Relaxed structures: In4PAs3

In In4PAs3, every In atom was replaced by Al or Ga. Each began in the structure of In4PAs3, and the atoms and the lattice relaxed within its symmetry.

In4PAs3 (I-42m), relaxed in PBE+D3(BJ) (CP2K):
{"group": "I-42m", "cell": {"a": 6.075, "c": 12.147}, "sites": [["As", "2a", 0, 0, 0], ["As", "4d", 0, 0.5, 0.25], ["In", "8i", 0.2442, 0.2442, 0.3771], ["P", "2b", 0, 0, 0.5]]}

Al4PAs3 (I-42m), relaxed in PBE+D3(BJ) (CP2K):
{"group": "I-42m", "cell": {"a": 5.618, "c": 11.232}, "sites": [["Al", "8i", 0.2438, 0.2438, 0.3772], ["As", "2a", 0, 0, 0], ["As", "4d", 0, 0.5, 0.25], ["P", "2b", 0, 0, 0.5]]}

Ga4PAs3 (I-42m), relaxed in LDA (GPAW):
{"group": "I-42m", "cell": {"a": 5.582, "c": 11.161}, "sites": [["As", "2a", 0, 0, 0], ["As", "4d", 0, 0.5, 0.25], ["Ga", "8i", 0.2442, 0.2442, 0.377], ["P", "2b", 0, 0, 0.5]]}

Ga4PAs3 (I-42m), relaxed in PBE+D3(BJ) (CP2K):
{"group": "I-42m", "cell": {"a": 5.636, "c": 11.267}, "sites": [["As", "2a", 0, 0, 0], ["As", "4d", 0, 0.5, 0.25], ["Ga", "8i", 0.2434, 0.2434, 0.3776], ["P", "2b", 0, 0, 0.5]]}

Ga4PAs3 (I-42m), held on the lattice of In4PAs3, relaxed in r2SCAN (VASP):
{"group": "I-42m", "cell": {"a": 6.058, "c": 12.113}, "sites": [["As", "2a", 0, 0, 0], ["As", "4d", 0, 0.5, 0.25], ["Ga", "8i", 0.2439, 0.2439, 0.377], ["P", "2b", 0, 0, 0.5]]}

Ga4PAs3 (I-42m), held on the lattice of In4PAs3, relaxed in LDA (GPAW):
{"group": "I-42m", "cell": {"a": 5.968, "c": 11.935}, "sites": [["As", "2a", 0, 0, 0], ["As", "4d", 0, 0.5, 0.25], ["Ga", "8i", 0.2442, 0.2442, 0.3769], ["P", "2b", 0, 0, 0.5]]}

Ga4PAs3 (I-42m), held on the lattice of In4PAs3, relaxed in PBE+D3(BJ) (CP2K):
{"group": "I-42m", "cell": {"a": 6.075, "c": 12.147}, "sites": [["As", "2a", 0, 0, 0], ["As", "4d", 0, 0.5, 0.25], ["Ga", "8i", 0.2416, 0.2416, 0.3772], ["P", "2b", 0, 0, 0.5]]}
